Computed properties of InAl2P2As (I-4m2)

InAl2P2As was built from InGa2P2As (I-4m2; itself made from GaP by substitution) by replacing Ga by Al.

PBEsol: plane-wave DFT (VASP), gave the structure
HSE06@PBE: hybrid DFT (GPAW), at the PBEsol geometry
PET-OMat-S: machine-learned potential, relaxed for itself
r2SCAN: meta-GGA DFT (GPAW), relaxed for itself

Computing times, on virtual CPUs of a shared server
Method | k-points | One run
PBEsol (VASP) | 9×9×9 | not given
r2SCAN (GPAW) | 9×9×9 | 7.5 min on 8 CPUs
HSE06@PBE (GPAW) | 5×5×5 | 11 min on 2 CPUs
PET-OMat-S | n/a | under 1 s on 1 CPU
One run is the wall time to compute the 6-atom cell from scratch, at fixed geometry with those k-points, plus any analysis of its bands, orbitals and charges, which differs between methods.

The HSE06@PBE k-mesh misses a band edge, which was reached by a step of 0.18 eV along the PBEsol bands. The formation energy's elemental references include orthorhombic P.

The crystal is tetragonal (I-4m2). Its primitive cell in POSCAR format:
InAl2P2As
1.0
0 -4.0087 0
-4.0087 0 0
2.0043 -2.0043 -8.5156
P Al As In
2 2 1 1
Direct
0.0905 0.4095 0.8189
0.4095 0.0905 0.1811
0.3333 0.6667 0.3333
0.6667 0.3333 0.6667
0.75 0.75 0.5
0 0 0

Al has 2 As at 2.46 and 2 P at 2.39 Å; In has 4 P at 2.53 Å.

At 0 K, PBEsol finds no imaginary vibration at the zone centre.

Property | PBEsol | HSE06@PBE | PET-OMat-S | r2SCAN
Band gap (eV) | 1.41 | 2.17 | n/a | 1.85
Formation energy (eV/atom) | −0.397 | n/a | −0.440 | −0.584
Volume per atom (Å³) | 22.81 | n/a | 23.45 | 22.96
Bulk modulus (GPa) | 75 | n/a | 70 | n/a
Shear modulus (GPa) | 39 | n/a | 38 | n/a
Highest TO phonon at Γ (cm⁻¹) | 418 | n/a | 412 | n/a

In PBEsol the gap is indirect; the valence edge is mainly P p and As p.